Relaxed structures: BiSbSeTe2

The amount of As in BiSbSeTe2 was varied, by putting it in place of one Se atom in cells of 35 and 20 atoms. In each cell the atoms and the lattice relaxed.

As substituting for Se in BiSbSeTe2 (R3m), 14.3% As, relaxed in PBE+D3(BJ) (VASP):
{"group": "R3", "cell": {"a": 11.176, "c": 29.517}, "sites": [["As", "3a", 0, 0, 0.9971], ["Bi", "3a", 0, 0, 0.3952], ["Bi", "9b", 0.047, 0.8121, 0.0596], ["Bi", "9b", 0.1429, 0.4273, 0.3946], ["Sb", "3a", 0, 0, 0.6031], ["Sb", "9b", 0.0494, 0.8093, 0.271], ["Sb", "9b", 0.1484, 0.4351, 0.6074], ["Se", "9b", 0.0479, 0.8099, 0.6647], ["Se", "9b", 0.143, 0.4285, 0.9981], ["Te", "3a", 0, 0, 0.213], ["Te", "3a", 0, 0, 0.7893], ["Te", "9b", 0.0471, 0.8089, 0.4563], ["Te", "9b", 0.0477, 0.8109, 0.8804], ["Te", "9b", 0.1426, 0.4285, 0.2128], ["Te", "9b", 0.1431, 0.429, 0.7891]]}

As substituting for Se in BiSbSeTe2 (R3m), 25% As, relaxed in PBE+D3(BJ) (VASP):
{"group": "R3m", "cell": {"a": 8.425, "c": 29.411}, "sites": [["As", "3a", 0, 0, 0.9967], ["Bi", "3a", 0, 0, 0.3959], ["Bi", "9b", 0.1691, 0.3381, 0.7266], ["Sb", "3a", 0, 0, 0.6041], ["Sb", "9b", 0.0059, 0.5029, 0.6062], ["Se", "9b", 0.0003, 0.5001, 0.998], ["Te", "3a", 0, 0, 0.2127], ["Te", "3a", 0, 0, 0.7896], ["Te", "9b", 0.0027, 0.5014, 0.7903], ["Te", "9b", 0.1676, 0.3353, 0.5459]]}
